Relaxed structures: PtPdNi4

In PtPdNi4, a fraction x of the Ni atoms was replaced by Co. Every composition used one cell of 6 atoms with 4 of these sites, and the atoms and the lattice relaxed.

PtPdNi4 (F-43m), spin-polarized, relaxed in AM05 (VASP):
{"group": "F-43m", "cell": {"a": 6.574}, "sites": [["Ni", "16e", 0.1251, 0.1251, 0.6251], ["Pd", "4c", 0.25, 0.25, 0.25], ["Pt", "4a", 0, 0, 0]]}

PtPdNi4 (F-43m), spin-polarized, relaxed in r2SCAN+rVV10 (our DFT code):
{"group": "F-43m", "cell": {"a": 6.595}, "sites": [["Ni", "16e", 0.1252, 0.1252, 0.6252], ["Pd", "4c", 0.25, 0.25, 0.25], ["Pt", "4a", 0, 0, 0]]}

PtPdCoNi3 (R3m), spin-polarized, relaxed in PBEsol (our DFT code):
{"group": "R3m", "cell": {"a": 4.662, "c": 11.43}, "sites": [["Co", "3a", 0, 0, 0.6253], ["Ni", "9b", 0.1668, 0.3337, 0.4585], ["Pd", "3a", 0, 0, 0.2509], ["Pt", "3a", 0, 0, 0.9983]]}

PtPdCoNi3 (R3m), spin-polarized, relaxed in r2SCAN+rVV10 (our DFT code):
{"group": "R3m", "cell": {"a": 4.704, "c": 11.349}, "sites": [["Co", "3a", 0, 0, 0.3746], ["Ni", "9b", 0.0005, 0.5002, 0.8746], ["Pd", "3a", 0, 0, 0.7474], ["Pt", "3a", 0, 0, 0.0043]]}

PtPdCo2Ni2 (Imm2), spin-polarized, relaxed in PBEsol (our DFT code):
{"group": "Imm2", "cell": {"a": 4.649, "b": 4.669, "c": 6.629}, "sites": [["Co", "4c", 0.2498, 0.5, 0.8748], ["Ni", "4d", 0, 0.2505, 0.6245], ["Pd", "2b", 0, 0.5, 0.2475], ["Pt", "2a", 0, 0, 0.0038]]}

PtPdCo2Ni2 (Imm2), spin-polarized, relaxed in AM05 (VASP):
{"group": "Imm2", "cell": {"a": 4.636, "b": 4.657, "c": 6.613}, "sites": [["Co", "4c", 0.2497, 0.5, 0.8748], ["Ni", "4d", 0, 0.2505, 0.6245], ["Pd", "2b", 0, 0.5, 0.2475], ["Pt", "2a", 0, 0, 0.0037]]}

PtPdCo2Ni2 (Imm2), spin-polarized, relaxed in r2SCAN+rVV10 (our DFT code):
{"group": "Imm2", "cell": {"a": 4.664, "b": 4.684, "c": 6.667}, "sites": [["Co", "4c", 0.2498, 0, 0.3749], ["Ni", "4d", 0, 0.2507, 0.6245], ["Pd", "2b", 0, 0.5, 0.2473], ["Pt", "2a", 0, 0, 0.0039]]}

PtPdCo2Ni2 (Imm2), spin-polarized, relaxed in HSE06 (our DFT code):
{"group": "Imm2", "cell": {"a": 4.798, "b": 4.845, "c": 6.752}, "sites": [["Co", "4d", 0, 0.2506, 0.3745], ["Ni", "4c", 0.2492, 0.5, 0.1248], ["Pd", "2b", 0, 0.5, 0.7537], ["Pt", "2a", 0, 0, 0.9978]]}

PtPdCo3Ni (R3m), spin-polarized, relaxed in PBEsol (our DFT code):
{"group": "R3m", "cell": {"a": 4.658, "c": 11.515}, "sites": [["Co", "9b", 0.0002, 0.5001, 0.1249], ["Ni", "3a", 0, 0, 0.6251], ["Pd", "3a", 0, 0, 0.2483], ["Pt", "3a", 0, 0, 0.0018]]}

PtPdCo3Ni (R3m), spin-polarized, relaxed in r2SCAN+rVV10 (our DFT code):
{"group": "R3m", "cell": {"a": 4.707, "c": 11.462}, "sites": [["Co", "9b", 0.1667, 0.3335, 0.2084], ["Ni", "3a", 0, 0, 0.3753], ["Pd", "3a", 0, 0, 0.7522], ["Pt", "3a", 0, 0, 0.9974]]}
